Hexagonal Ba2AgNiSb2 from first principles

This crystal was derived from Ba2PdNiSb2 (P-6m2) by replacing Pd by Ag.

How was it computed?
The geometry is from PBEsol (our DFT code, 420 eV cutoff) under symmetry constraints. Single-point runs followed with the hybrid HSE06 (VASP). Values from the machine-learned potential MACE-MPA-0 and r2SCAN (our DFT code) follow a separate relaxation.

Computing times, on virtual CPUs of a shared AMD EPYC server
Method | k-points | One run
PBEsol (our DFT code) | 10×10×4 | 92 s on 1 CPU
r2SCAN (our DFT code) | 10×10×4 | 91 s on 1 CPU
HSE06 (VASP) | 8×8×4 | not given
MACE-MPA-0 | n/a | under 1 s on 1 CPU
PBEsol+DMFT (w2dynamics) | 10×10×4 | not given
One run is the wall time to compute the 6-atom cell from scratch, at fixed geometry with those k-points, plus any analysis of its bands, orbitals and charges, which differs between methods. HSE06 (VASP) takes its exact exchange from every second k-point along each axis. DMFT's k-points and times are for primitive cells, which can have fewer atoms, and one run covers its bands and all the iterations of its loop.

HSE06 tends to make a metal's bands too wide and its moments too large, so a GGA is often nearer to measurement. The density of states is a broadened average over interpolated bands, and can be 20% or more from the value at the Fermi level itself. The spins were started parallel, and another order may lie lower.

Where are the atoms?
{"space_group": "P-6m2 (No. 187)", "abc_angstrom": [4.579, 4.579, 9.559], "angles": [90, 90, 120], "sites": [["Ni", "1c", 0.3333, 0.6667, 0], ["Ag", "1f", 0.6667, 0.3333, 0.5], ["Sb", "1d", 0.3333, 0.6667, 0.5], ["Sb", "1e", 0.6667, 0.3333, 0], ["Ba", "2g", 0, 0, 0.2411]]}

What does the calculation predict?
Property | PBEsol | HSE06 | MACE-MPA-0 | r2SCAN
Formation energy (eV/atom) | −0.666 | n/a | −0.669 | −0.774
Spin moment per atom (μB) | 0.04 | 0.01 | n/a | 0.05
Volume per atom (Å³) | 28.93 | n/a | 30.04 | 30.19
Bulk modulus (GPa) | 51 | n/a | 45 | 49
Density of states at E_F (states/eV per atom) | 0.63 | 0.22 | n/a | 0.54
Shear modulus (GPa) | 25 | n/a | 24 | 24

It has no band gap in PBEsol, and the states at the Fermi level are mainly Ni d and Sb p. It has none in HSE06 either. GAM in the program VASP disagrees on the formation energy, giving −0.371 eV/atom. The hybrid HSE06 in our DFT code has no result, as its electronic state failed the program's own checks. Dynamical mean-field theory (PBEsol+DMFT in w2dynamics; U = 8.5 eV and J = 0.93 eV on Ni d; a static U of 2 eV on Sb p) describes the paramagnet at 600 K. Such results depend on U and J, and some true Mott insulators stay metals. The paramagnet is a Fermi liquid. It has a mass enhancement of 3.0 and no large unscreened d moment.

What is known of its stability?
At 0 K, PBEsol finds no imaginary vibration at the zone centre.